Relaxed structures from a DFT study of P on O's site in HfSiO4 (I41/amd)

They can include metastable forms and reference structures, such as a clean host or a free molecule. Learned potentials proposed many of the starting structures, and made any amorphous part.

A periodic cell (Hf16O63PSi16, charge -1), relaxed in r2SCAN:
96
Lattice="6.5812 -6.5812 5.9708 6.5812 6.5812 5.9708 -6.5812 -6.5812 5.9708" pbc="T T T"
P 0.452 0.341 1.246
O -1.214 -1.766 2.638
O 1.275 -1.925 2.729
Si 0.014 -1.679 3.701
Hf 3.282 1.657 3.735
O 3.246 -0.426 4.12
O 3.36 -2.869 4.157
O 0.021 -0.409 4.731
O -0.043 -2.852 4.848
Hf 0.013 -4.919 5.241
Si 3.292 -1.637 5.208
O -4.417 -4.762 5.527
O -2.041 -4.937 5.643
O 2.091 -4.935 5.649
O 4.515 -4.927 5.605
O 4.515 1.622 5.63
O 2.087 1.613 5.679
O 2.072 -1.653 6.279
O 4.5 -1.591 6.294
Hf 6.525 4.703 6.613
Si -3.29 -4.925 6.697
Si 3.327 -4.934 6.708
Hf -0.003 -1.65 6.677
Hf 6.574 -1.621 6.692
Si 3.312 1.627 6.727
O 0.012 -6.15 7.134
O 0.01 -3.721 7.134
O 6.594 0.385 7.141
O 6.581 2.741 7.102
O 6.48 -3.555 7.19
O -3.221 -6.149 7.78
O 3.34 -6.146 7.795
O -3.309 -3.723 7.797
O 3.313 -3.713 7.779
O 3.32 0.419 7.809
O 3.311 2.854 7.789
Hf -3.32 -8.253 8.192
Hf 3.312 -8.228 8.201
Si 0.004 -4.937 8.209
Hf 3.293 -1.645 8.203
Si 6.598 1.583 8.23
Si 6.591 -4.669 8.362
O -1.219 -8.231 8.608
O 1.224 -8.224 8.614
O -1.228 -1.682 8.564
O 1.216 -1.675 8.579
O 5.345 -1.581 8.658
O 7.795 -1.629 8.652
O 1.228 -4.95 9.275
O -1.214 -4.943 9.282
O 5.381 1.631 9.296
O 7.813 1.629 9.298
O 5.349 -4.744 9.407
O 7.797 -4.567 9.478
Si -0.013 -1.678 9.638
Si -0.001 -8.235 9.679
Hf 3.302 -4.926 9.707
Si 6.569 -1.602 9.721
Hf 9.892 1.647 9.706
Hf 3.305 1.66 9.701
O 3.311 -9.413 10.076
O 3.303 -6.996 10.107
O 3.301 -2.86 10.08
O 9.904 -2.858 10.11
O 3.242 -0.427 10.145
O 9.875 -0.43 10.111
O -0.001 -7.006 10.746
O -0.021 -2.93 10.69
O -0.037 -0.47 10.686
O 0 -9.425 10.771
O 6.53 -2.781 10.846
O 6.594 -0.385 10.793
Hf 0.021 -11.516 11.14
Si 3.289 -8.22 11.177
Hf 0.004 -4.983 11.168
Hf 6.585 -4.892 11.233
Si 3.284 -1.673 11.188
Si 9.854 -1.646 11.182
O 4.499 -4.952 11.635
O 2.072 -4.944 11.604
O 2.072 -8.225 12.255
O 4.499 -8.219 12.255
O 2.085 -1.842 12.253
O 11.062 -1.69 12.259
O 4.499 -1.632 12.267
O 8.646 -1.638 12.264
Si 3.28 -4.953 12.696
Hf 6.568 -1.63 12.689
O 6.583 -6.167 13.076
O 6.587 -3.724 13.103
O 3.257 -6.175 13.761
O 3.317 -3.75 13.784
Hf 3.279 -8.231 14.17
Si 6.585 -4.958 14.163
O 5.352 -4.97 15.209
O 7.814 -4.956 15.215

A periodic cell (Hf16O63PSi16, charge +1), relaxed in r2SCAN:
96
Lattice="6.5812 -6.5812 5.9708 6.5812 6.5812 5.9708 -6.5812 -6.5812 5.9708" pbc="T T T"
O 1.17 -1.589 2.588
O -1.266 -1.876 2.707
Si -0.021 -1.653 3.711
Hf 3.276 1.636 3.724
O 3.339 -2.906 4.146
O 3.277 -0.457 4.122
O 0.092 -2.853 4.814
O -0.054 -0.4 4.761
Hf 0.02 -4.91 5.239
Si 3.303 -1.669 5.211
O -4.452 -4.957 5.613
O -2.031 -4.924 5.647
O 2.257 -4.939 5.572
O 2.061 1.619 5.644
O 4.492 1.633 5.609
O 4.797 -5.26 6.088
O 4.521 -1.662 6.291
O 2.089 -1.641 6.286
Hf 6.615 4.727 6.603
Si -3.253 -4.94 6.715
Hf 0.012 -1.637 6.687
Hf 6.598 -1.584 6.697
Si 3.285 1.621 6.705
Si 3.285 -4.991 6.804
P 5.888 -6.152 7.135
O 0.055 -6.13 7.115
O 0.048 -3.718 7.113
O 6.705 -3.558 7.144
O 6.558 0.415 7.128
O 6.571 2.78 7.097
O -3.3 -6.156 7.787
O -3.299 -3.728 7.787
O 3.307 -3.731 7.796
O 3.328 0.41 7.785
O 3.273 2.825 7.794
O 3.172 -6.182 7.879
Hf 3.293 -8.285 8.222
Hf -3.294 -8.215 8.192
Si 0.01 -4.924 8.204
Hf 3.304 -1.646 8.203
Si 6.558 1.608 8.213
Si 6.523 -4.59 8.36
O -1.226 -8.201 8.605
O 1.213 -8.244 8.612
O -1.212 -1.67 8.591
O 1.231 -1.648 8.574
O 5.379 -1.633 8.648
O 7.823 -1.573 8.644
O -1.229 -4.947 9.256
O 1.207 -4.921 9.298
O 7.78 -4.866 9.326
O 5.369 1.648 9.302
O 7.786 1.639 9.275
O 5.337 -4.527 9.47
Si 0.017 -1.652 9.648
Hf 9.818 1.621 9.59
Si -0.008 -8.22 9.675
Si 6.606 -1.595 9.719
Hf 3.32 1.636 9.68
Hf 3.269 -4.926 9.761
O 3.233 -9.468 10.126
O 3.339 -7.017 10.126
O 9.84 -2.867 10.083
O 3.239 -2.85 10.112
O 3.306 -0.419 10.107
O 9.937 -0.42 10.126
O 0.015 -2.9 10.711
O 0.041 -0.441 10.715
O -0.012 -9.427 10.76
O 0.001 -7.004 10.753
O 6.662 -2.79 10.832
O 6.593 -0.374 10.789
Hf 0.163 -11.463 11.102
Si 3.3 -8.239 11.191
Hf -0.023 -4.972 11.153
Hf 6.56 -4.895 11.242
Si 9.871 -1.667 11.179
Si 3.301 -1.635 11.181
O 2.045 -4.953 11.604
O 4.482 -4.955 11.646
O 11.084 -1.784 12.245
O 4.52 -8.274 12.262
O 2.084 -8.198 12.268
O 2.084 -1.65 12.259
O 4.513 -1.639 12.264
O 8.669 -1.622 12.274
Si 3.254 -4.948 12.681
Hf 6.598 -1.625 12.683
O 6.537 -6.153 13.106
O 6.543 -3.714 13.116
O 3.264 -6.158 13.765
O 3.24 -3.725 13.753
Hf 3.298 -8.251 14.164
Si 6.546 -4.939 14.182
O 7.809 -4.95 15.211
O 5.351 -4.919 15.31

A periodic cell (Hf16O63PSi16, charge +3), relaxed in r2SCAN:
96
Lattice="6.5812 -6.5812 5.9708 6.5812 6.5812 5.9708 -6.5812 -6.5812 5.9708" pbc="T T T"
O 1.148 -1.581 2.548
O -1.255 -1.259 2.725
Hf 3.293 1.639 3.714
Si 0.087 -1.553 3.764
O 3.27 -2.883 4.141
O 3.276 -0.447 4.14
O -0.032 -2.82 4.738
O 0.066 -0.353 4.826
Hf -0.006 -4.918 5.225
Si 3.295 -1.666 5.221
O -4.53 -5 5.644
O -2.083 -4.92 5.627
O 4.62 -4.888 5.623
O 2.089 1.649 5.639
O 4.518 1.621 5.621
O 2.133 -4.996 5.671
O 2.081 -1.68 6.3
O 4.517 -1.706 6.301
Hf 6.695 4.681 6.5
Si -3.297 -4.941 6.715
Si 3.384 -4.861 6.657
Hf 6.598 -1.657 6.724
Hf 0.001 -1.617 6.713
Si 3.306 1.598 6.702
O 0.002 -6.129 7.101
O 6.604 -3.838 7.076
O 0.024 -3.698 7.107
O 6.581 0.378 7.138
O 6.561 2.787 7.125
P 5.507 -6.556 7.611
O 3.867 -6.239 7.617
O -3.3 -6.154 7.799
O -3.296 -3.72 7.782
O 3.323 0.395 7.785
O 3.294 2.802 7.815
O 3.287 -3.806 7.851
Hf 3.154 -8.394 8.214
Hf -3.273 -8.22 8.215
Si 0.015 -4.919 8.188
Hf 3.3 -1.65 8.196
Si 6.589 1.579 8.225
Si 6.462 -4.714 8.411
O -1.23 -8.213 8.614
O 1.19 -8.196 8.607
O 5.383 -1.712 8.628
O 7.805 -1.662 8.608
O -1.209 -1.632 8.596
O 1.234 -1.6 8.589
O 1.255 -5.008 9.246
O -1.198 -4.94 9.274
O 7.764 -4.909 9.313
O 5.368 1.643 9.288
O 7.798 1.636 9.309
O 5.305 -4.558 9.517
Si 0.017 -1.622 9.649
Si -0.027 -8.209 9.688
Si 6.605 -1.624 9.707
Hf 3.325 1.61 9.707
Hf 9.869 1.618 9.679
Hf 3.247 -4.846 9.869
O 3.236 -6.983 10.05
O 3.307 -9.427 10.091
O 9.85 -2.88 10.094
O 3.231 -2.826 10.13
O 3.339 -0.419 10.095
O 9.946 -0.444 10.163
O 0.062 -2.912 10.67
O 0.026 -9.433 10.751
O -0.017 -7.026 10.787
O 6.674 -2.795 10.836
O 0.022 -0.44 10.784
O 6.576 -0.389 10.761
Hf 0.064 -11.445 11.034
Si 3.288 -8.185 11.169
Hf -0.027 -5.013 11.159
Si 9.895 -1.694 11.2
Si 3.329 -1.608 11.187
Hf 6.595 -4.863 11.287
O 2.042 -4.917 11.641
O 4.479 -4.958 11.691
O 2.072 -8.227 12.249
O 4.512 -8.173 12.237
O 11.098 -1.891 12.295
O 2.108 -1.613 12.255
O 4.525 -1.641 12.272
O 8.691 -1.598 12.31
Si 3.253 -4.942 12.741
Hf 6.572 -1.6 12.661
O 6.595 -6.131 13.101
O 6.602 -3.68 13.112
O 3.239 -6.158 13.81
O 3.246 -3.71 13.788
Hf 3.298 -8.242 14.17
Si 6.593 -4.915 14.157
O 5.378 -4.919 15.23
O 7.82 -4.911 15.229

A periodic cell (Hf16O63PSi16, atomic moments summing to 0.5 μB), relaxed in r2SCAN:
96
Lattice="6.5812 -6.5812 5.9708 6.5812 6.5812 5.9708 -6.5812 -6.5812 5.9708" pbc="T T T"
O -1.243 -1.84 2.675
O 1.238 -1.825 2.667
Si -0.001 -1.676 3.705
Hf 3.29 1.657 3.743
O 3.32 -2.863 4.144
O 3.27 -0.426 4.131
O -0.002 -0.398 4.724
O 0.004 -2.853 4.845
Si 3.293 -1.641 5.214
Hf -0.002 -4.918 5.253
O -4.516 -4.9 5.611
O 4.508 -4.885 5.603
O 4.518 1.629 5.634
O -2.085 -4.942 5.655
O 2.08 -4.944 5.654
O 2.086 1.62 5.671
O 2.076 -1.64 6.286
O 4.508 -1.622 6.295
Hf 6.588 4.626 6.619
Si -3.32 -4.93 6.714
Si 3.316 -4.928 6.712
Hf 0 -1.652 6.684
Hf 6.583 -1.61 6.687
Si 3.309 1.629 6.728
O -0.001 -6.147 7.128
O -0.001 -3.721 7.137
O 6.58 0.373 7.15
O 6.58 2.715 7.113
P 6.539 -6.251 7.218
O 6.592 -3.552 7.17
O -3.378 -6.149 7.795
O 3.382 -6.148 7.792
O -3.302 -3.716 7.792
O 3.3 -3.717 7.793
O 3.325 0.418 7.807
O 3.3 2.846 7.801
Hf -3.309 -8.241 8.207
Hf 3.309 -8.244 8.209
Si 0 -4.938 8.208
Hf 3.294 -1.647 8.207
Si 6.58 1.558 8.246
Si 6.581 -4.582 8.399
O -1.222 -8.217 8.607
O 1.222 -8.216 8.606
O -1.22 -1.675 8.577
O 1.221 -1.675 8.575
O 5.357 -1.617 8.659
O 7.808 -1.612 8.66
O -1.224 -4.965 9.274
O 1.225 -4.965 9.272
O 5.364 1.622 9.308
O 7.795 1.622 9.309
O 5.344 -4.631 9.433
O 7.82 -4.65 9.427
Si 0.002 -1.673 9.644
Si 0 -8.228 9.67
Hf 3.291 -4.923 9.719
Si 6.583 -1.601 9.725
Hf 3.29 1.646 9.709
Hf 9.869 1.647 9.704
O 3.254 -9.447 10.118
O 3.315 -7.007 10.099
O 3.26 -2.858 10.113
O 9.9 -2.858 10.111
O 3.264 -0.424 10.124
O 9.904 -0.424 10.127
O -0.001 -7.01 10.748
O 0.002 -2.937 10.696
O 0.003 -0.466 10.695
O 0 -9.423 10.757
O 6.587 -2.789 10.845
O 6.58 -0.386 10.798
Hf -0.001 -11.485 11.084
Si 3.289 -8.221 11.184
Hf 0.002 -5.002 11.161
Hf 6.58 -4.898 11.245
Si 3.283 -1.647 11.19
Si 9.883 -1.649 11.19
O 2.063 -4.953 11.606
O 4.495 -4.962 11.645
O 2.074 -8.198 12.265
O 4.507 -8.222 12.255
O 2.064 -1.713 12.26
O 11.102 -1.724 12.26
O 4.492 -1.627 12.275
O 8.674 -1.625 12.276
Si 3.271 -4.952 12.7
Hf 6.582 -1.625 12.682
O 6.582 -6.162 13.076
O 6.582 -3.719 13.102
O 3.257 -6.163 13.779
O 3.278 -3.732 13.77
Hf 3.287 -8.228 14.175
Si 6.581 -4.952 14.157
O 5.352 -4.951 15.212
O 7.81 -4.952 15.212

A periodic cell (Hf16O63PSi16, charge +2, atomic moments summing to 0.6 μB), relaxed in r2SCAN:
96
Lattice="6.5812 -6.5812 5.9708 6.5812 6.5812 5.9708 -6.5812 -6.5812 5.9708" pbc="T T T"
O 1.168 -1.623 2.593
O -1.275 -1.745 2.707
Si 0.002 -1.641 3.732
Hf 3.293 1.648 3.718
O 3.246 -2.858 4.132
O 3.288 -0.429 4.146
O 0.037 -2.852 4.816
O -0.02 -0.39 4.767
Hf -0.015 -4.922 5.247
Si 3.29 -1.65 5.221
O -2.101 -4.922 5.635
O 4.55 -4.741 5.553
O 2.087 1.631 5.634
O 4.516 1.628 5.629
O -4.557 -5.006 5.667
O 2.105 -5.012 5.693
O 2.085 -1.656 6.31
O 4.514 -1.692 6.3
Hf 6.646 4.674 6.614
Si -3.315 -4.936 6.721
Si 3.372 -4.838 6.651
Hf 0.002 -1.639 6.702
Hf 6.601 -1.63 6.703
Si 3.301 1.595 6.704
O -0.016 -6.139 7.118
O 0.016 -3.712 7.133
O 6.66 -3.695 7.095
O 6.572 0.38 7.146
O 6.579 2.753 7.125
P 5.63 -6.344 7.388
O 3.953 -6.201 7.572
O -3.304 -6.144 7.81
O -3.303 -3.71 7.78
O 3.318 0.395 7.791
O 3.274 2.795 7.812
O 3.273 -3.794 7.856
Hf 3.258 -8.389 8.204
Hf -3.291 -8.214 8.223
Si 0.016 -4.933 8.205
Hf 3.296 -1.643 8.209
Si 6.579 1.571 8.242
Si 6.489 -4.637 8.383
O -1.22 -8.222 8.615
O 1.222 -8.187 8.602
O 5.376 -1.69 8.642
O -1.209 -1.647 8.608
O 1.232 -1.628 8.601
O 7.809 -1.627 8.622
O 1.265 -5.014 9.25
O -1.196 -4.934 9.29
O 7.774 -4.876 9.309
O 5.358 1.636 9.301
O 7.791 1.626 9.32
O 5.317 -4.549 9.491
Si 0 -8.209 9.675
Si 0.017 -1.64 9.673
Si 6.604 -1.619 9.715
Hf 3.304 1.62 9.715
Hf 9.862 1.644 9.678
Hf 3.271 -4.852 9.857
O 3.302 -6.987 10.03
O 3.239 -9.449 10.119
O 9.835 -2.867 10.087
O 3.234 -2.829 10.145
O 3.312 -0.419 10.109
O 9.949 -0.423 10.157
O 0.039 -9.429 10.74
O 0.061 -2.914 10.711
O -0.01 -7.016 10.774
O 6.675 -2.804 10.834
O 0.022 -0.441 10.78
O 6.575 -0.394 10.781
Hf 0.029 -11.451 11.055
Si 3.292 -8.187 11.16
Hf -0.019 -4.998 11.174
Si 9.891 -1.677 11.187
Si 3.304 -1.608 11.206
Hf 6.593 -4.898 11.257
O 2.058 -4.934 11.633
O 4.489 -4.951 11.683
O 2.08 -8.173 12.246
O 4.511 -8.196 12.239
O 11.107 -1.876 12.251
O 2.084 -1.616 12.276
O 4.515 -1.636 12.279
O 8.705 -1.582 12.311
Si 3.262 -4.939 12.735
Hf 6.584 -1.617 12.672
O 6.602 -6.149 13.083
O 6.608 -3.702 13.103
O 3.253 -6.151 13.806
O 3.25 -3.709 13.783
Hf 3.297 -8.23 14.165
Si 6.594 -4.936 14.151
O 5.373 -4.934 15.217
O 7.809 -4.939 15.236

A periodic cell (Hf16O63PSi16, charge +5), relaxed in r2SCAN:
96
Lattice="6.5812 -6.5812 5.9708 6.5812 6.5812 5.9708 -6.5812 -6.5812 5.9708" pbc="T T T"
O -1.222 -1.645 2.571
O 1.182 -1.614 2.595
Si -0.026 -1.682 3.69
Hf 3.455 1.38 3.83
O 3.253 -2.947 4.123
O 3.296 -0.558 4.149
O -0.011 -2.896 4.767
O 0.002 -0.476 4.788
Hf -0.031 -4.924 5.245
Si 3.274 -1.777 5.236
O 2.097 -4.984 5.604
O 2.077 1.536 5.6
O 4.513 1.583 5.643
O -4.651 -5.02 5.671
O 4.597 -4.959 5.683
O -2.162 -4.832 5.697
O 2.064 -1.709 6.308
O 4.501 -1.742 6.29
Hf 6.526 -1.56 6.648
Si -3.415 -4.951 6.718
Si 3.307 -4.978 6.696
Hf 0.033 -1.679 6.692
Si 3.269 1.593 6.72
Hf 6.548 4.773 6.696
O -0.04 -6.131 7.146
O 0.018 -3.713 7.112
O 6.602 0.415 7.112
O 6.577 2.809 7.127
O 6.836 -3.683 7.627
O 3.29 -6.208 7.755
O -3.254 -6.135 7.824
O 3.305 -3.768 7.792
O 3.276 0.386 7.797
O 3.267 2.819 7.779
P 6.499 -5.226 8.107
Hf -3.318 -8.279 8.171
Hf 3.259 -8.271 8.181
Si 0.01 -4.909 8.203
Hf 3.25 -1.672 8.219
Si 6.561 1.602 8.225
O -1.239 -8.275 8.647
O 1.182 -8.253 8.644
O -1.222 -1.693 8.643
O 1.195 -1.607 8.634
O 7.831 -1.647 8.608
O 5.354 -1.519 8.557
Si 8.054 -3.344 8.933
O 5.42 -5.12 9.206
O 7.822 -5.06 9.214
O 1.208 -4.959 9.286
O -1.216 -4.872 9.279
O 5.352 1.598 9.311
O 7.779 1.557 9.291
Hf 3.249 -4.968 9.643
Si -0.025 -8.26 9.729
Si 0.002 -1.649 9.729
Si 6.481 -1.538 9.671
Hf 3.285 1.623 9.678
Hf 9.825 1.622 9.684
O 9.462 -2.982 10.033
O 3.249 -9.468 10.088
O 3.3 -7.026 10.074
O 3.312 -2.871 10.084
O 9.881 -0.513 10.054
O 3.288 -0.427 10.131
O 6.847 -3.056 10.241
O -0.06 -7.015 10.772
O 0.02 -2.892 10.779
O -0.006 -9.454 10.855
O -0.046 -0.457 10.868
O 6.52 -0.502 10.859
Hf -0.027 -11.541 10.963
Si 3.267 -8.24 11.148
Hf 6.555 -5.065 11.217
Hf 0.043 -4.947 11.187
Si 3.284 -1.662 11.184
Si 9.756 -1.708 11.157
O 4.515 -4.908 11.534
O 2.079 -4.94 11.567
O 4.506 -8.245 12.239
O 11.026 -1.812 12.166
O 2.066 -8.18 12.252
O 2.059 -1.654 12.267
O 4.519 -1.711 12.257
O 8.569 -1.67 12.257
Si 3.301 -4.88 12.62
Hf 6.548 -1.581 12.811
O 6.573 -3.721 12.962
O 6.531 -6.169 13.061
O 3.325 -6.097 13.711
O 3.255 -3.718 13.741
O 2.873 -10.26 13.806
Hf 3.438 -8.04 14.043
Si 6.56 -4.909 14.083
O 5.348 -4.917 15.183
O 7.762 -4.924 15.186

A periodic cell (Hf16O63PSi16, charge +4, atomic moments summing to 0.6 μB), relaxed in r2SCAN:
96
Lattice="6.5812 -6.5812 5.9708 6.5812 6.5812 5.9708 -6.5812 -6.5812 5.9708" pbc="T T T"
O 1.191 -1.659 2.592
O -1.215 -1.633 2.567
Si -0.015 -1.676 3.683
Hf 3.433 1.389 3.89
O 3.227 -2.937 4.109
O 3.314 -0.562 4.166
O -0.03 -2.889 4.766
O 0.024 -0.481 4.781
Hf -0.058 -4.922 5.249
Si 3.277 -1.783 5.239
O 4.454 -4.944 5.519
O 2.021 -4.975 5.618
O -4.681 -5.025 5.677
O -2.197 -4.842 5.704
O 2.109 1.53 5.708
O 4.545 1.585 5.685
O 4.507 -1.757 6.293
O 2.069 -1.714 6.314
Si -3.451 -4.955 6.74
Si 3.268 -4.973 6.661
Hf 0.028 -1.671 6.687
Hf 6.54 -1.578 6.664
Hf 6.56 4.772 6.7
Si 3.317 1.594 6.776
O -0.01 -3.711 7.118
O 6.609 0.406 7.12
O 6.576 2.805 7.126
O -0.063 -6.138 7.154
O 3.302 -6.205 7.723
O 6.866 -3.68 7.654
O -3.26 -6.142 7.836
P 6.219 -5.209 7.826
O 3.315 -3.77 7.767
O 3.317 0.381 7.84
O 3.305 2.827 7.82
Hf -3.315 -8.268 8.177
Hf 3.264 -8.267 8.182
Si -0.003 -4.91 8.208
Hf 3.257 -1.673 8.222
Si 6.552 1.6 8.227
O -1.234 -8.285 8.648
O 1.186 -8.259 8.647
O -1.222 -1.687 8.645
O 7.836 -1.671 8.617
O 1.199 -1.613 8.635
O 5.359 -1.52 8.563
Si 8.047 -3.408 8.953
O 5.409 -5.115 9.172
O 1.219 -4.96 9.269
O -1.209 -4.87 9.3
O 5.343 1.601 9.317
O 7.767 1.565 9.289
O 7.993 -4.99 9.416
Hf 3.275 -4.966 9.635
Si -0.023 -8.268 9.732
Si 0.003 -1.656 9.726
Si 6.495 -1.54 9.673
Hf 3.271 1.623 9.716
Hf 9.813 1.628 9.662
O 9.512 -2.942 10.043
O 3.248 -9.461 10.104
O 3.301 -7.027 10.063
O 3.315 -2.872 10.078
O 9.869 -0.492 10.054
O 3.283 -0.433 10.142
O 6.831 -3.034 10.275
O -0.049 -7.025 10.776
O 0.033 -2.893 10.781
Hf -0.083 -11.553 10.95
O -0.016 -9.464 10.858
O -0.054 -0.462 10.861
O 6.523 -0.493 10.855
Si 3.268 -8.229 11.154
Hf 6.628 -5.06 11.153
Hf 0.056 -4.955 11.181
Si 3.289 -1.669 11.187
Si 9.769 -1.691 11.157
O 4.542 -4.918 11.51
O 2.098 -4.94 11.559
O 4.503 -8.233 12.245
O 11.037 -1.793 12.172
O 2.062 -8.167 12.25
O 2.062 -1.66 12.265
O 4.524 -1.712 12.255
O 8.583 -1.66 12.264
Si 3.333 -4.889 12.604
Hf 6.554 -1.592 12.802
O 6.552 -6.176 13.044
O 6.588 -3.716 12.952
O 3.326 -6.106 13.698
O 3.276 -3.717 13.72
O 2.885 -10.243 13.794
Hf 3.425 -8.059 14.064
Si 6.575 -4.914 14.058
O 5.351 -4.921 15.145
O 7.761 -4.928 15.184

A periodic cell (Hf16O63PSi16, charge +1), relaxed in r2SCAN:
96
Lattice="6.5812 -6.5812 5.9708 6.5812 6.5812 5.9708 -6.5812 -6.5812 5.9708" pbc="T T T"
P 0.845 0.319 1.259
O -1.176 -1.662 2.602
O 1.276 -1.94 2.725
Si 0.018 -1.68 3.715
Hf 3.284 1.719 3.854
O 3.246 -0.417 4.04
O 3.374 -2.877 4.157
O 0.044 -0.412 4.741
O -0.069 -2.866 4.84
Hf 0.02 -4.934 5.247
Si 3.289 -1.611 5.181
O -4.473 -4.606 5.486
O 2.114 -4.924 5.635
O 4.512 1.626 5.644
O -2.081 -5.027 5.704
O 4.575 -5.012 5.671
O 2.086 1.625 5.7
O 2.07 -1.628 6.262
O 4.494 -1.564 6.273
Si -3.373 -4.835 6.637
Hf 6.527 4.679 6.646
Si 3.331 -4.934 6.717
Hf -0.008 -1.657 6.687
Hf 6.561 -1.635 6.693
Si 3.313 1.635 6.75
O 0.034 -6.156 7.122
O -0.01 -3.731 7.133
O 6.457 -3.631 7.146
O 6.598 0.372 7.145
O 6.572 2.734 7.115
O -4.005 -6.177 7.517
O 3.306 -6.138 7.812
O 3.311 -3.707 7.778
O 3.319 0.43 7.827
O 3.333 2.868 7.797
O -3.267 -3.789 7.851
Hf -3.312 -8.378 8.193
Hf 3.297 -8.211 8.221
Si -0.018 -4.95 8.206
Hf 3.279 -1.644 8.194
Si 6.597 1.563 8.242
Si 6.651 -4.665 8.368
O -1.235 -8.199 8.598
O 1.213 -8.243 8.614
O -1.238 -1.671 8.582
O 1.204 -1.677 8.597
O 7.786 -1.683 8.648
O 5.34 -1.597 8.635
O -1.277 -5.033 9.237
O 1.193 -4.937 9.291
O 5.372 -4.867 9.328
O 5.38 1.617 9.315
O 7.816 1.62 9.304
O 7.828 -4.553 9.48
Si -0.014 -8.229 9.673
Hf 3.286 -4.927 9.697
Si -0.027 -1.676 9.663
Si 6.553 -1.623 9.715
Hf 9.885 1.621 9.716
Hf 3.311 1.663 9.676
O 3.369 -9.411 10.07
O 3.278 -6.995 10.114
O 3.323 -2.858 10.084
O 9.925 -2.84 10.148
O 9.858 -0.428 10.106
O 3.194 -0.409 10.159
O -0.073 -2.939 10.712
O -0.043 -0.474 10.74
O -0.044 -9.434 10.753
O 0.006 -7.019 10.758
O 6.479 -2.81 10.835
O 6.591 -0.405 10.789
Hf 0.039 -11.489 11.099
Si 3.29 -8.223 11.18
Hf 0.015 -5.004 11.175
Hf 6.565 -4.916 11.242
Si 3.261 -1.666 11.184
Si 9.859 -1.615 11.206
O 4.493 -4.959 11.608
O 2.063 -4.946 11.604
O 2.047 -1.885 12.244
O 2.069 -8.271 12.26
O 4.492 -8.226 12.271
O 4.447 -1.571 12.305
O 8.646 -1.642 12.277
O 11.075 -1.617 12.281
Si 3.28 -4.986 12.678
Hf 6.566 -1.635 12.677
O 6.566 -6.167 13.074
O 6.553 -3.723 13.101
O 3.259 -6.192 13.758
O 3.326 -3.788 13.782
Hf 3.278 -8.229 14.173
Si 6.568 -4.958 14.154
O 5.357 -4.976 15.232
O 7.802 -4.95 15.206

A periodic cell (Hf16O63PSi16, charge -1), relaxed in r2SCAN:
96
Lattice="6.5812 -6.5812 5.9708 6.5812 6.5812 5.9708 -6.5812 -6.5812 5.9708" pbc="T T T"
O -1.251 -1.868 2.692
O 1.247 -1.854 2.684
Si -0.001 -1.678 3.7
Hf 3.277 1.655 3.739
O 3.317 -2.853 4.136
O 3.264 -0.421 4.131
O -0.001 -0.403 4.726
O 0.003 -2.849 4.852
Hf -0.001 -4.916 5.249
Si 3.293 -1.638 5.21
O -4.479 -4.859 5.573
O 4.471 -4.844 5.567
O 4.514 1.628 5.635
O -2.07 -4.943 5.659
O 2.067 -4.943 5.659
O 2.086 1.617 5.677
O 2.077 -1.643 6.283
O 4.506 -1.617 6.292
Hf 6.587 4.682 6.612
Si -3.319 -4.932 6.707
Si 3.316 -4.931 6.706
Hf 0.001 -1.649 6.678
Hf 6.582 -1.612 6.689
Si 3.309 1.626 6.731
O -0.001 -6.147 7.136
O -0.001 -3.719 7.139
O 6.582 2.73 7.107
P 6.536 -6.244 7.227
O 6.591 -3.531 7.198
O 6.581 0.383 7.15
O -3.339 -6.149 7.791
O 3.331 -6.149 7.79
O -3.31 -3.718 7.789
O 3.31 -3.718 7.79
O 3.327 0.411 7.804
O 3.286 2.84 7.806
Hf -3.321 -8.242 8.199
Hf 3.322 -8.244 8.197
Si 0 -4.936 8.211
Hf 3.299 -1.648 8.206
Si 6.581 1.578 8.241
Si 6.581 -4.631 8.38
O -1.223 -8.223 8.611
O 1.223 -8.222 8.611
O -1.221 -1.68 8.57
O 1.223 -1.68 8.569
O 5.355 -1.601 8.664
O 7.81 -1.597 8.664
O -1.224 -4.955 9.276
O 1.225 -4.954 9.276
O 5.364 1.63 9.306
O 7.797 1.63 9.306
O 7.811 -4.634 9.45
O 5.354 -4.619 9.455
Si 0.001 -1.678 9.636
Si 0 -8.234 9.677
Hf 3.305 -4.925 9.71
Si 6.583 -1.595 9.726
Hf 3.285 1.651 9.709
Hf 9.875 1.652 9.708
O 3.258 -9.437 10.111
O 3.321 -7.003 10.1
O 3.275 -2.859 10.1
O 9.886 -2.86 10.098
O 3.263 -0.428 10.129
O 9.906 -0.429 10.132
O 0 -7.005 10.746
O 0.002 -2.937 10.683
O 0.003 -0.469 10.678
O 0 -9.424 10.769
O 6.58 -0.38 10.799
O 6.586 -2.775 10.853
Hf -0.001 -11.514 11.133
Si 3.289 -8.219 11.181
Hf 0.001 -4.987 11.169
Hf 6.582 -4.888 11.24
Si 3.294 -1.658 11.189
Si 9.872 -1.66 11.189
O 2.067 -4.954 11.605
O 4.496 -4.965 11.65
O 2.076 -8.194 12.263
O 4.505 -8.225 12.253
O 2.091 -1.766 12.261
O 11.074 -1.78 12.26
O 4.507 -1.627 12.27
O 8.658 -1.626 12.269
Si 3.272 -4.955 12.702
Hf 6.583 -1.625 12.692
O 6.581 -6.166 13.076
O 6.582 -3.721 13.106
O 3.255 -6.169 13.777
O 3.291 -3.739 13.775
Hf 3.284 -8.229 14.176
Si 6.581 -4.958 14.163
O 5.35 -4.962 15.211
O 7.813 -4.964 15.21
